Relaxed structures: WMoS2Te2

In WMoS2Te2, every Mo atom was replaced by Hf or Re. Each began in the structure of WMoS2Te2, and the atoms and the lattice relaxed within its symmetry.

WMoS2Te2 (P-3m1), relaxed in r2SCAN+D3(BJ) (VASP):
{"group": "P-3m1", "cell": {"a": 3.331, "c": 26.667}, "sites": [["Mo", "2d", "1/3", "2/3", 0.636], ["S", "2d", "1/3", "2/3", 0.8293], ["S", "2d", "1/3", "2/3", 0.9425], ["Te", "2d", "1/3", "2/3", 0.2936], ["Te", "2d", "1/3", "2/3", 0.4344], ["W", "2d", "1/3", "2/3", 0.1141]]}

WMoS2Te2 (P-3m1), relaxed in rev-vdW-DF2 (Quantum ESPRESSO):
{"group": "P-3m1", "cell": {"a": 3.343, "c": 26.669}, "sites": [["Mo", "2d", "1/3", "2/3", 0.6362], ["S", "2d", "1/3", "2/3", 0.829], ["S", "2d", "1/3", "2/3", 0.943], ["Te", "2d", "1/3", "2/3", 0.2925], ["Te", "2d", "1/3", "2/3", 0.4352], ["W", "2d", "1/3", "2/3", 0.114]]}

WHfS2Te2 (P-3m1), relaxed in rev-vdW-DF2 (Quantum ESPRESSO):
{"group": "P-3m1", "cell": {"a": 3.32, "c": 28.023}, "sites": [["Hf", "2d", "1/3", "2/3", 0.6409], ["S", "2d", "1/3", "2/3", 0.8366], ["S", "2d", "1/3", "2/3", 0.9457], ["Te", "2d", "1/3", "2/3", 0.2805], ["Te", "2d", "1/3", "2/3", 0.4377], ["W", "2d", "1/3", "2/3", 0.1088]]}

WReS2Te2 (P-3m1), unstable to distortion according to a learned potential, relaxed in rev-vdW-DF2 (Quantum ESPRESSO):
{"group": "P-3m1", "cell": {"a": 3.28, "c": 27.051}, "sites": [["Re", "2d", "1/3", "2/3", 0.6373], ["S", "2d", "1/3", "2/3", 0.8298], ["S", "2d", "1/3", "2/3", 0.9438], ["Te", "2d", "1/3", "2/3", 0.2902], ["Te", "2d", "1/3", "2/3", 0.4354], ["W", "2d", "1/3", "2/3", 0.1132]]}

WHfS2Te2 (P-3m1), held on the lattice of WMoS2Te2, relaxed in r2SCAN+D3(BJ) (VASP):
{"group": "P-3m1", "cell": {"a": 3.331, "c": 26.666}, "sites": [["Hf", "2d", "1/3", "2/3", 0.6409], ["S", "2d", "1/3", "2/3", 0.8349], ["S", "2d", "1/3", "2/3", 0.9475], ["Te", "2d", "1/3", "2/3", 0.2787], ["Te", "2d", "1/3", "2/3", 0.4396], ["W", "2d", "1/3", "2/3", 0.1087]]}

WHfS2Te2 (P-3m1), held on the lattice of WMoS2Te2, relaxed in rev-vdW-DF2 (Quantum ESPRESSO):
{"group": "P-3m1", "cell": {"a": 3.343, "c": 26.666}, "sites": [["Hf", "2d", "1/3", "2/3", 0.641], ["S", "2d", "1/3", "2/3", 0.8345], ["S", "2d", "1/3", "2/3", 0.948], ["Te", "2d", "1/3", "2/3", 0.2777], ["Te", "2d", "1/3", "2/3", 0.4403], ["W", "2d", "1/3", "2/3", 0.1087]]}
